Relaxed structures: MoPSb

Biaxial strain was applied to MoPSb in the (100) plane. Positive strain is tensile. Indices refer to the conventional cell of the ordered crystal (Cmc21). The atoms and the rest of the lattice relaxed, so that the only stress is the imposed one.

MoPSb (Cmc21), relaxed in r2SCAN (VASP):
{"group": "Cmc2_1", "cell": {"a": 3.274, "b": 12.039, "c": 5.464}, "sites": [["Mo", "4a", 0, 0.4192, 0.0181], ["P", "4a", 0, 0.0593, 0.8629], ["Sb", "4a", 0, 0.2013, 0.202]]}

MoPSb (Cmc21), relaxed in PBEsol (VASP):
{"group": "Cmc2_1", "cell": {"a": 3.243, "b": 11.947, "c": 5.419}, "sites": [["Mo", "4a", 0, 0.4196, 0.0173], ["P", "4a", 0, 0.0598, 0.8623], ["Sb", "4a", 0, 0.2033, 0.2034]]}

MoPSb (Cmc21), -0.8% biaxial strain in the (100) plane, relaxed in r2SCAN (VASP):
{"group": "Cmc2_1", "cell": {"a": 3.292, "b": 11.944, "c": 5.421}, "sites": [["Mo", "4a", 0, 0.4194, 0.0177], ["P", "4a", 0, 0.0598, 0.8623], ["Sb", "4a", 0, 0.2019, 0.203]]}

MoPSb (Cmc21), -0.8% biaxial strain in the (100) plane, relaxed in PBEsol (VASP):
{"group": "Cmc2_1", "cell": {"a": 3.263, "b": 11.851, "c": 5.376}, "sites": [["Mo", "4a", 0, 0.4199, 0.0167], ["P", "4a", 0, 0.0604, 0.8616], ["Sb", "4a", 0, 0.2039, 0.2046]]}

MoPSb (Cmc21), -1.6% biaxial strain in the (100) plane, relaxed in r2SCAN (VASP):
{"group": "Cmc2_1", "cell": {"a": 3.312, "b": 11.847, "c": 5.377}, "sites": [["Mo", "4a", 0, 0.4198, 0.0173], ["P", "4a", 0, 0.0603, 0.8616], ["Sb", "4a", 0, 0.2025, 0.2041]]}

MoPSb (Cmc21), -1.6% biaxial strain in the (100) plane, relaxed in PBEsol (VASP):
{"group": "Cmc2_1", "cell": {"a": 3.284, "b": 11.755, "c": 5.332}, "sites": [["Mo", "4a", 0, 0.4204, 0.0162], ["P", "4a", 0, 0.0609, 0.8608], ["Sb", "4a", 0, 0.2044, 0.206]]}

MoPSb (Cmc21), -2.4% biaxial strain in the (100) plane, relaxed in r2SCAN (VASP):
{"group": "Cmc2_1", "cell": {"a": 3.335, "b": 11.751, "c": 5.334}, "sites": [["Mo", "4a", 0, 0.4202, 0.0168], ["P", "4a", 0, 0.0608, 0.8608], ["Sb", "4a", 0, 0.203, 0.2054]]}

MoPSb (Cmc21), -2.4% biaxial strain in the (100) plane, relaxed in PBEsol (VASP):
{"group": "Cmc2_1", "cell": {"a": 3.307, "b": 11.66, "c": 5.289}, "sites": [["Mo", "4a", 0, 0.4209, 0.0156], ["P", "4a", 0, 0.0614, 0.86], ["Sb", "4a", 0, 0.2049, 0.2074]]}

MoPSb (Cmc21), -2.4% biaxial strain in the (100) plane, other dimensions held, relaxed in r2SCAN (VASP):
{"group": "Cmc2_1", "cell": {"a": 3.273, "b": 11.751, "c": 5.334}, "sites": [["Mo", "4a", 0, 0.4199, 0.0169], ["P", "4a", 0, 0.061, 0.8617], ["Sb", "4a", 0, 0.2033, 0.2044]]}

MoPSb (Cmc21), -2.4% biaxial strain in the (100) plane, other dimensions held, relaxed in PBEsol (VASP):
{"group": "Cmc2_1", "cell": {"a": 3.243, "b": 11.66, "c": 5.289}, "sites": [["Mo", "4a", 0, 0.4205, 0.0156], ["P", "4a", 0, 0.0617, 0.861], ["Sb", "4a", 0, 0.2052, 0.2064]]}
